Relaxed structures: ZrSiO4

A uniaxial stress strained ZrSiO4 along [110]. Positive strain is tensile. The atoms and the rest of the lattice relaxed, so that the only stress is the imposed one.

ZrSiO4 (I41/amd), relaxed in PBE (VASP):
{"group": "I4_1/amd", "origin": 2, "cell": {"a": 6.677, "c": 6.03}, "sites": [["O", "16h", 0, 0.0661, 0.6947], ["Si", "4a", 0, 0.25, 0.875], ["Zr", "4b", 0, 0.25, 0.375]]}

ZrSiO4 (I41/amd), -1.5% uniaxial strain along [110], relaxed in PBE (VASP):
{"group": "Fddd", "origin": 2, "cell": {"a": 6.043, "b": 9.301, "c": 9.524}, "sites": [["O", "32h", 0.055, 0.2825, 0.9667], ["Si", "8b", 0.125, 0.125, 0.625], ["Zr", "8a", 0.125, 0.125, 0.125]]}

ZrSiO4 (I41/amd), -1.5% uniaxial strain along [110], relaxed in r2SCAN (our DFT code):
{"group": "Fddd", "origin": 2, "cell": {"a": 6.0, "b": 9.227, "c": 9.452}, "sites": [["O", "32h", 0.0539, 0.2824, 0.9667], ["Si", "8b", 0.125, 0.125, 0.625], ["Zr", "8a", 0.125, 0.125, 0.125]]}

ZrSiO4 (I41/amd), -3% uniaxial strain along [110], relaxed in PBE (VASP):
{"group": "Fddd", "origin": 2, "cell": {"a": 6.055, "b": 9.159, "c": 9.607}, "sites": [["O", "32h", 0.0548, 0.282, 0.9665], ["Si", "8b", 0.125, 0.125, 0.625], ["Zr", "8a", 0.125, 0.125, 0.125]]}

ZrSiO4 (I41/amd), -3% uniaxial strain along [110], relaxed in r2SCAN (our DFT code):
{"group": "Fddd", "origin": 2, "cell": {"a": 6.012, "b": 9.087, "c": 9.538}, "sites": [["O", "32h", 0.0537, 0.2819, 0.9664], ["Si", "8b", 0.125, 0.125, 0.625], ["Zr", "8a", 0.125, 0.125, 0.125]]}

ZrSiO4 (I41/amd), -4.5% uniaxial strain along [110], relaxed in PBE (VASP):
{"group": "Fddd", "origin": 2, "cell": {"a": 6.068, "b": 9.017, "c": 9.692}, "sites": [["O", "32h", 0.0547, 0.2817, 0.9663], ["Si", "8b", 0.125, 0.125, 0.625], ["Zr", "8a", 0.125, 0.125, 0.125]]}

ZrSiO4 (I41/amd), -4.5% uniaxial strain along [110], relaxed in r2SCAN (our DFT code):
{"group": "Fddd", "origin": 2, "cell": {"a": 6.024, "b": 8.946, "c": 9.625}, "sites": [["O", "32h", 0.0536, 0.2815, 0.9662], ["Si", "8b", 0.125, 0.125, 0.625], ["Zr", "8a", 0.125, 0.125, 0.125]]}

ZrSiO4 (I41/amd), -4.5% uniaxial strain along [110], other dimensions held, relaxed in PBE (VASP):
{"group": "Fddd", "origin": 2, "cell": {"a": 6.03, "b": 9.017, "c": 9.442}, "sites": [["O", "32h", 0.0542, 0.2814, 0.9673], ["Si", "8b", 0.125, 0.125, 0.625], ["Zr", "8a", 0.125, 0.125, 0.125]]}

ZrSiO4 (I41/amd), -4.5% uniaxial strain along [110], other dimensions held, relaxed in r2SCAN (our DFT code):
{"group": "Fddd", "origin": 2, "cell": {"a": 5.989, "b": 8.946, "c": 9.368}, "sites": [["O", "32h", 0.0532, 0.2813, 0.9672], ["Si", "8b", 0.125, 0.125, 0.625], ["Zr", "8a", 0.125, 0.125, 0.125]]}
